Th2NBiO (P3m1)

This crystal was derived from Th2NAsO (P3m1) by replacing As by Bi.

How was it computed?
We optimised the atoms and lattice with plane-wave r2SCAN in our DFT code, keeping the symmetry. We then ran TASK (VASP) on the result. For comparison we relaxed it with PBEsol (our DFT code) and the machine-learned potential SevenNet-0.

Computing times, on virtual CPUs of a shared AMD EPYC server
Method | k-points | One run
r2SCAN (our DFT code) | 10×10×5 | 51 s on 1 CPU
r2SCAN (VASP) | 10×10×5 | not given
PBEsol (our DFT code) | 10×10×5 | 32 s on 1 CPU
LAK (VASP) | 10×10×5 | not given
TASK (VASP) | 10×10×5 | not given
HISS (our DFT code) | 6×6×3 | 91 s on 1 CPU
HSE06 (our DFT code) | 10×10×5 | 1.9 min on 6 CPUs
SevenNet-0 | n/a | under 1 s on 1 CPU
One run is the wall time to compute the 5-atom cell from scratch, at fixed geometry with those k-points, plus any analysis of its bands, orbitals and charges, which differs between methods.

Spin-orbit coupling is left out of the properties listed below, though the crystal holds Bi and Th. TASK is a meta-GGA for band gaps, whose exchange depends strongly on the kinetic energy density, with LDA correlation. The density of states is a broadened average over interpolated bands, and can be 20% or more from the value at the Fermi level itself.

What does the calculation predict?
Band gap (eV): r2SCAN gives 0.00, PBEsol gives 0.00, TASK gives 0.13
Formation energy (eV/atom): r2SCAN gives −2.208, PBEsol gives −2.022, SevenNet-0 gives −2.104
Volume per atom (Å³): r2SCAN gives 22.13, PBEsol gives 21.48, SevenNet-0 gives 22.85
Bulk modulus (GPa): PBEsol gives 115, SevenNet-0 gives 107
Density of states at E_F (states/eV per atom): r2SCAN gives 0.13, PBEsol gives 0.30
Shear modulus (GPa): PBEsol gives 53, SevenNet-0 gives 33

It has no band gap in r2SCAN. It has none in HSE06 either.

What is known of its stability?
At 0 K, PBEsol finds no imaginary vibration at the zone centre.

Where are the atoms?
data_Th2NBiO
_symmetry_space_group_name_H-M 'P3m1'
_symmetry_Int_Tables_number 156
_cell_length_a 4.125
_cell_length_b 4.125
_cell_length_c 7.51
_cell_angle_alpha 90
_cell_angle_beta 90
_cell_angle_gamma 120
loop_
_atom_site_label
_atom_site_fract_x
_atom_site_fract_y
_atom_site_fract_z
N1 0.3333 0.6667 0.1088
O1 0 0 0.3362
Bi1 0.6667 0.3333 0.7133
Th1 0 0 0.0179
Th2 0.3333 0.6667 0.4158